Relaxed structures: NiSi

Shear strain was applied to NiSi between [100] and [001]. The strain is the decrease of the right angle between them, in hundredths of a radian. Only the atoms relaxed in the strained cells.

NiSi (Pmmn), relaxed in OFR2 (VASP):
{"group": "Pmmn", "origin": 2, "cell": {"a": 2.988, "b": 3.257, "c": 4.656}, "sites": [["Ni", "2a", 0.25, 0.25, 0.8429], ["Si", "2a", 0.25, 0.25, 0.3424]]}

NiSi (Pmmn), +1.2% shear strain between [100] and [001], relaxed in r2SCAN (VASP):
{"group": "P2_1/m", "cell": {"a": 2.969, "b": 3.265, "c": 4.668, "beta": 90.69}, "sites": [["Ni", "2e", 0.2516, 0.25, 0.8433], ["Si", "2e", 0.2494, 0.25, 0.3435]]}

NiSi (Pmmn), +1.2% shear strain between [100] and [001], relaxed in PBEsol (VASP):
{"group": "P2_1/m", "cell": {"a": 2.965, "b": 3.262, "c": 4.677, "beta": 90.69}, "sites": [["Ni", "2e", 0.2516, 0.25, 0.8433], ["Si", "2e", 0.2493, 0.25, 0.3424]]}

NiSi (Pmmn), +1.2% shear strain between [100] and [001], relaxed in OFR2 (VASP):
{"group": "P2_1/m", "cell": {"a": 2.988, "b": 3.256, "c": 4.656, "beta": 90.69}, "sites": [["Ni", "2e", 0.2518, 0.25, 0.8428], ["Si", "2e", 0.2493, 0.25, 0.3424]]}

NiSi (Pmmn), +2.4% shear strain between [100] and [001], relaxed in r2SCAN (VASP):
{"group": "P2_1/m", "cell": {"a": 2.969, "b": 3.265, "c": 4.669, "beta": 91.38}, "sites": [["Ni", "2e", 0.2531, 0.25, 0.8432], ["Si", "2e", 0.2488, 0.25, 0.3434]]}

NiSi (Pmmn), +2.4% shear strain between [100] and [001], relaxed in PBEsol (VASP):
{"group": "P2_1/m", "cell": {"a": 2.965, "b": 3.262, "c": 4.677, "beta": 91.38}, "sites": [["Ni", "2e", 0.2533, 0.25, 0.8432], ["Si", "2e", 0.2487, 0.25, 0.3424]]}

NiSi (Pmmn), +2.4% shear strain between [100] and [001], relaxed in OFR2 (VASP):
{"group": "P2_1/m", "cell": {"a": 2.988, "b": 3.256, "c": 4.656, "beta": 91.38}, "sites": [["Ni", "2e", 0.2534, 0.25, 0.8428], ["Si", "2e", 0.2487, 0.25, 0.3423]]}

NiSi (Pmmn), +3.6% shear strain between [100] and [001], relaxed in r2SCAN (VASP):
{"group": "P2_1/m", "cell": {"a": 2.97, "b": 3.265, "c": 4.669, "beta": 92.06}, "sites": [["Ni", "2e", 0.2547, 0.25, 0.8431], ["Si", "2e", 0.2482, 0.25, 0.3434]]}

NiSi (Pmmn), +3.6% shear strain between [100] and [001], relaxed in PBEsol (VASP):
{"group": "P2_1/m", "cell": {"a": 2.965, "b": 3.262, "c": 4.678, "beta": 92.06}, "sites": [["Ni", "2e", 0.2549, 0.25, 0.8431], ["Si", "2e", 0.248, 0.25, 0.3423]]}

NiSi (Pmmn), +3.6% shear strain between [100] and [001], relaxed in OFR2 (VASP):
{"group": "P2_1/m", "cell": {"a": 2.989, "b": 3.256, "c": 4.657, "beta": 92.06}, "sites": [["Ni", "2e", 0.2549, 0.25, 0.8426], ["Si", "2e", 0.2481, 0.25, 0.3422]]}
